Relaxed structures: Si2Te

In Si2Te, every Si atom was replaced by Ge or Sn. Each began in the structure of Si2Te, and the atoms and the lattice relaxed within its symmetry.

Si2Te (Cmcm), relaxed in r2SCAN+rVV10 (our DFT code):
{"group": "Cmcm", "cell": {"a": 3.977, "b": 20.368, "c": 3.832}, "sites": [["Si", "4c", 0, 0.0336, 0.75], ["Si", "4c", 0, 0.4028, 0.25], ["Te", "4c", 0, 0.3219, 0.75]]}

Si2Te (Cmcm), relaxed in rVV10 (VASP):
{"group": "Cmcm", "cell": {"a": 4.013, "b": 20.338, "c": 3.896}, "sites": [["Si", "4c", 0, 0.0337, 0.25], ["Si", "4c", 0, 0.4017, 0.75], ["Te", "4c", 0, 0.3189, 0.25]]}

Si2Te (Cmcm), relaxed in LDA (our DFT code):
{"group": "Cmcm", "cell": {"a": 3.931, "b": 19.625, "c": 3.809}, "sites": [["Si", "4c", 0, 0.0346, 0.75], ["Si", "4c", 0, 0.3997, 0.25], ["Te", "4c", 0, 0.3153, 0.75]]}

Ge2Te (Cmcm), relaxed in r2SCAN+rVV10 (our DFT code) (doubtful):
{"group": "Cmcm", "cell": {"a": 4.127, "b": 20.362, "c": 3.966}, "sites": [["Ge", "4c", 0, 0.0352, 0.75], ["Ge", "4c", 0, 0.3971, 0.25], ["Te", "4c", 0, 0.314, 0.75]]}

Ge2Te (Cmcm), relaxed in rVV10 (VASP):
{"group": "Cmcm", "cell": {"a": 4.238, "b": 20.264, "c": 4.101}, "sites": [["Ge", "4c", 0, 0.0361, 0.75], ["Ge", "4c", 0, 0.3937, 0.25], ["Te", "4c", 0, 0.308, 0.75]]}

Ge2Te (Cmcm), relaxed in LDA (our DFT code):
{"group": "Cmcm", "cell": {"a": 4.094, "b": 19.381, "c": 3.981}, "sites": [["Ge", "4c", 0, 0.0365, 0.75], ["Ge", "4c", 0, 0.3927, 0.25], ["Te", "4c", 0, 0.3053, 0.75]]}

Sn2Te (Cmcm), relaxed in r2SCAN+rVV10 (our DFT code):
{"group": "Cmcm", "cell": {"a": 4.691, "b": 21.122, "c": 4.38}, "sites": [["Sn", "4c", 0, 0.0408, 0.75], ["Sn", "4c", 0, 0.3832, 0.25], ["Te", "4c", 0, 0.3, 0.75]]}

Sn2Te (Cmcm), relaxed in rVV10 (VASP):
{"group": "Cmcm", "cell": {"a": 4.834, "b": 20.972, "c": 4.503}, "sites": [["Sn", "4c", 0, 0.0419, 0.75], ["Sn", "4c", 0, 0.3802, 0.25], ["Te", "4c", 0, 0.2938, 0.75]]}

Sn2Te (Cmcm), relaxed in LDA (our DFT code):
{"group": "Cmcm", "cell": {"a": 4.675, "b": 20.023, "c": 4.382}, "sites": [["Sn", "4c", 0, 0.0424, 0.75], ["Sn", "4c", 0, 0.3789, 0.25], ["Te", "4c", 0, 0.291, 0.75]]}

Ge2Te (Cmcm), held on the lattice of Si2Te, relaxed in r2SCAN+rVV10 (our DFT code):
{"group": "Cmcm", "cell": {"a": 3.977, "b": 20.361, "c": 3.832}, "sites": [["Ge", "4c", 0, 0.0357, 0.25], ["Ge", "4c", 0, 0.3956, 0.75], ["Te", "4c", 0, 0.3113, 0.25]]}

Ge2Te (Cmcm), held on the lattice of Si2Te, relaxed in rVV10 (VASP):
{"group": "Cmcm", "cell": {"a": 4.013, "b": 20.343, "c": 3.896}, "sites": [["Ge", "4c", 0, 0.0364, 0.25], ["Ge", "4c", 0, 0.3928, 0.75], ["Te", "4c", 0, 0.3061, 0.25]]}

Ge2Te (Cmcm), held on the lattice of Si2Te, relaxed in LDA (our DFT code):
{"group": "Cmcm", "cell": {"a": 3.931, "b": 19.623, "c": 3.809}, "sites": [["Ge", "4c", 0, 0.0366, 0.75], ["Ge", "4c", 0, 0.3925, 0.25], ["Te", "4c", 0, 0.3044, 0.75]]}
